Relaxed structures: SiC

One point defect at a time was put into SiC: C-on-Si antisite (site 1 of 3); C vacancy (site 3 of 3). The perfect cell has 30 atoms. Its lattice was held, and the atoms relaxed.

A neutral C-on-Si antisite (site 1 of 3) in SiC (Imm2), 30-atom cell, relaxed in PBE (VASP):
30
Lattice="-3.1227 -5.8454 0 6.2453 -2.9227 0 -1.5613 4.3841 7.079" pbc="T T T"
C -1.559 -4.423 0.041
C 1.532 -4.379 0.01
C 1.557 -1.479 0.009
C 4.687 -4.377 0.053
C -1.569 -5.868 0.909
C 1.558 -5.843 0.871
C 1.555 -2.962 0.912
C 4.694 -2.956 0.903
C -1.555 -2.959 0.953
Si 0.004 -6.171 1.965
Si 3.1 -5.787 2.025
Si 3.13 -2.652 1.987
Si -0.001 -0.096 2.013
Si 0.017 -3.112 2.067
Si 3.16 -4.185 3.725
Si 0.119 -1.587 3.802
Si -0.14 1.439 3.763
Si -0.016 -4.809 3.948
C 3.112 -0.836 4.397
C 1.621 -4.378 4.83
C -1.509 -1.448 4.807
C 1.743 -1.413 4.842
C -1.759 1.505 4.834
C 1.455 1.451 4.83
Si -1.572 -2.927 5.944
Si 1.613 -2.912 5.954
Si -1.592 0.018 5.965
Si 1.546 0.006 6.022
Si -1.563 2.932 6.004
C 0.026 -2.919 7.035

A neutral C vacancy (site 3 of 3) in SiC (Imm2), 30-atom cell, relaxed in PBE (VASP):
29
Lattice="-3.1227 -5.8454 0 6.2453 -2.9227 0 -1.5613 4.3841 7.079" pbc="T T T"
C 1.546 -7.108 0.072
C -1.546 -4.583 0.072
C 1.672 -4.324 0.056
C 1.45 -1.521 0.056
C -1.584 -6.005 0.914
C 1.584 -5.686 0.914
C 1.561 -2.923 0.913
C -1.561 -3.342 1.005
C 4.683 -2.503 1.005
Si 3.171 -5.899 1.982
Si 0 -5.845 2.01
Si -0.041 -2.965 1.964
Si 3.164 -2.881 1.964
Si -0.048 0.054 1.982
Si 0.016 -4.367 3.827
Si 3.142 -4.395 3.793
Si -0.019 -1.451 3.793
Si 3.107 -1.479 3.827
Si 0 1.461 3.888
C -1.561 -1.461 4.847
C 1.57 -4.393 4.853
C 1.553 -1.453 4.853
C -1.591 1.433 4.884
C 1.591 1.49 4.884
Si -1.602 -2.901 6.022
Si 1.561 -2.923 6.011
Si -1.521 -0.021 6.022
Si 1.84 0.013 6.021
Si 4.406 -0.013 6.021
